Crystal record: Co2NiPd3 (P3m1)

This crystal was built from Co2NiCu3 (P3m1; itself made from Co by substitution) by replacing Cu by Pd.

We optimised the atoms and lattice with plane-wave PBEsol in VASP, keeping the symmetry. For comparison we relaxed it with the machine-learned potential MACE-MPA-0.

Computing times, on virtual CPUs of a shared Intel Xeon server
Method | k-points | One run
PBEsol (VASP) | 16×16×3 | not given
TPSS (Quantum ESPRESSO) | 16×16×3 | 24 min on 16 CPUs
MGGAC (VASP) | 16×16×3 | not given
MACE-MPA-0 | n/a | under 1 s on 1 CPU
PBEsol+DMFT (w2dynamics) | 22×22×4 | not given
One run is the wall time to compute the 6-atom cell from scratch, at fixed geometry with those k-points, plus any analysis of its bands, orbitals and charges, which differs between methods. DMFT's k-points and times are for primitive cells, which can have fewer atoms, and one run covers its bands and all the iterations of its loop.

In a related crystal, the magnetocrystalline anisotropy (positive for an easy axis) still moved with levels on about a quarter more k-points along each axis than its usual fine mesh. The anisotropy is the energy with the spins across an axis, as a mean over such directions, less that with them along it. Here that axis is the crystal's main axis of symmetry. It is the spin-orbit part alone, with no dipolar or shape energy, for a perfectly ordered crystal at 0 K, from the magnetic force theorem on a finer k-mesh than the one listed (in the first method, 28×28×5). In tests on 17 metals, PBEsol gave the measured sign for 16, but came within a factor of two for only 10. The spins were started parallel, and another order may lie lower.

The crystal is trigonal (P3m1). Its primitive cell in fractional coordinates:
a, b, c = 2.645, 2.645, 12.604 Å; α, β, γ = 90°, 90°, 120°
Co 0.6667 0.3333 0.2555
Co 0.6667 0.3333 0.5896
Ni 0.3333 0.6667 0.7365
Pd 0.3333 0.6667 0.0916
Pd 0.3333 0.6667 0.4224
Pd 0.6667 0.3333 0.9044

At 0 K, MACE-MPA-0 finds no imaginary vibration at the zone centre. In PBEsol it is unstable against its elements.

Property | Method and value
Formation energy (eV/atom) | PBEsol gives 0.083, MACE-MPA-0 gives 0.076
Spin moment per atom (μB) | PBEsol gives 0.88
Volume per atom (Å³) | PBEsol gives 12.73, MACE-MPA-0 gives 13.45
Magnetocrystalline anisotropy (positive for an easy axis), in meV/atom | PBEsol gives 0.178

It has no band gap in PBEsol, and the states at the Fermi level are mainly Co d, Pd d and Ni d. Dynamical mean-field theory (PBEsol+DMFT in w2dynamics; U = 7.3 eV and J = 0.88 eV on Co d; U = 8.5 eV and J = 0.93 eV on Ni d; U = 5.1 eV and J = 0.7 eV on Pd d) describes the paramagnet at 600 K. Such results depend on U and J. The paramagnet is a metal whose quasiparticles are damped, so its mass enhancement is rough. It has a mass enhancement of 3.5 and unscreened d moments of up to 1.7 μB.